Relaxed structures: V12As3P

In V12As3P, every V atom was replaced by Nb or Mo. Each began in the structure of V12As3P, and the atoms and the lattice relaxed within its symmetry.

V12As3P (Fm-3), relaxed in SG4 (VASP):
{"group": "Fm-3", "cell": {"a": 9.307}, "sites": [["As", "4b", 0, 0, 0.5], ["As", "8c", 0.25, 0.25, 0.25], ["P", "4a", 0, 0, 0], ["V", "48h", 0, 0.2468, 0.1238]]}

Nb12As3P (Fm-3), relaxed in PBEsol (Quantum ESPRESSO):
{"group": "Fm-3", "cell": {"a": 10.124}, "sites": [["As", "4b", 0, 0, 0.5], ["As", "8c", 0.25, 0.25, 0.25], ["Nb", "48h", 0, 0.2476, 0.1245], ["P", "4a", 0, 0, 0]]}

Nb12As3P (Fm-3), relaxed in SG4 (VASP):
{"group": "Fm-3", "cell": {"a": 10.122}, "sites": [["As", "4b", 0, 0, 0.5], ["As", "8c", 0.25, 0.25, 0.25], ["Nb", "48h", 0, 0.2477, 0.1245], ["P", "4a", 0, 0, 0]]}

Mo12As3P (Fm-3), relaxed in PBEsol (Quantum ESPRESSO):
{"group": "Fm-3", "cell": {"a": 9.774}, "sites": [["As", "4b", 0, 0, 0.5], ["As", "8c", 0.25, 0.25, 0.25], ["Mo", "48h", 0, 0.2471, 0.1244], ["P", "4a", 0, 0, 0]]}

Mo12As3P (Fm-3), relaxed in SG4 (VASP):
{"group": "Fm-3", "cell": {"a": 9.781}, "sites": [["As", "4b", 0, 0, 0.5], ["As", "8c", 0.25, 0.25, 0.25], ["Mo", "48h", 0, 0.2472, 0.1245], ["P", "4a", 0, 0, 0]]}

Nb12As3P (Fm-3), held on the lattice of V12As3P, relaxed in r2SCAN (VASP):
{"group": "Fm-3", "cell": {"a": 9.368}, "sites": [["As", "4b", 0, 0, 0.5], ["As", "8c", 0.25, 0.25, 0.25], ["Nb", "48h", 0, 0.2481, 0.1245], ["P", "4a", 0, 0, 0]]}

Nb12As3P (Fm-3), held on the lattice of V12As3P, relaxed in PBEsol (Quantum ESPRESSO):
{"group": "Fm-3", "cell": {"a": 9.298}, "sites": [["As", "4b", 0, 0, 0.5], ["As", "8c", 0.25, 0.25, 0.25], ["Nb", "48h", 0, 0.248, 0.1244], ["P", "4a", 0, 0, 0]]}

Nb12As3P (Fm-3), held on the lattice of V12As3P, relaxed in SG4 (VASP):
{"group": "Fm-3", "cell": {"a": 9.307}, "sites": [["As", "4b", 0, 0, 0.5], ["As", "8c", 0.25, 0.25, 0.25], ["Nb", "48h", 0, 0.2481, 0.1245], ["P", "4a", 0, 0, 0]]}
